Tetragonal Ag4SnSb from first principles

The starting structure is a calculated one from the Alexandria database (agm005833023).

We optimised the atoms and lattice with plane-wave PBEsol in our DFT code, keeping the symmetry. For comparison we relaxed it with the hybrid HSE06 (our DFT code).

Computing times, on virtual CPUs of a shared AMD EPYC server
Method | k-points | One run
PBEsol (our DFT code) | 10×10×6 | 42 s on 1 CPU
r2SCAN (our DFT code) | 10×10×6 | 48 s on 1 CPU
OFR2 (VASP) | 10×10×6 | not given
HSE06 (our DFT code) | 8×8×5 | 68 s on 6 CPUs
One run is the wall time to compute the 6-atom cell from scratch, at fixed geometry with those k-points, plus any analysis of its bands, orbitals and charges, which differs between methods.

The plasma energy is the unscreened one, from the bands' slopes on the Fermi surface, which was sampled on a fine grid of its own, and not on the k-mesh. It is not the plasmon's energy, which is shifted by transitions between bands. Among metals that have been measured, Drude fits to optical data mostly come within 10% of such values for simple and noble metals. They are up to about 40% lower for transition metals and their compounds, and lower still for strongly correlated ones. The mean over directions is a root mean square. The product ρλ of resistivity and mean free path follows from the Fermi surface alone, which was sampled on a fine grid of its own, and not on the k-mesh. It assumes one mean free path λ for all electrons, and gives neither ρ nor λ by itself. The smaller it is, the less resistivity a thin film's or wire's surfaces add. As a guide to real films it is rough: among metals that have been measured, fits to resistivity against thickness match it for some, and are larger for most, at times tenfold. The mean over directions is a harmonic one, and can be far from the value in any one direction: here the values in the basal plane and along c differ by a factor of up to 1.7. HSE06 tends to make a metal's bands too wide and its moments too large, so a GGA is often nearer to measurement.

The crystal is tetragonal (P4mm). Its primitive cell in extended XYZ format, in Å:
6
Lattice="4.2008 0 0.0743 0 4.2015 0 -0.1203 0 6.8032" pbc="T T T"
Ag 4.198 0 0.077
Ag 2.012 0 4.879
Ag 4.164 2.101 2.015
Ag 2.098 2.101 0.04
Sn 2.061 0 2.118
Sb 4.115 2.101 4.804

Property | PBEsol | HSE06
Formation energy (eV/atom) | 0.006 | 0.030
Volume per atom (Å³) | 20.02 | 20.92
Drude plasma energy (mean over directions), in eV | 6.00 | n/a
Resistivity times mean free path, ρλ (mean over directions), in 10⁻¹⁶ Ω m² | 13.8 | n/a

It has no band gap in PBEsol. It has none in HSE06 either. Local-orbital vdW-DF in the program SIESTA disagrees on the volume per atom, giving 23.19 Å³.

At 0 K, PBEsol finds no imaginary vibration in a supercell of 108 atoms.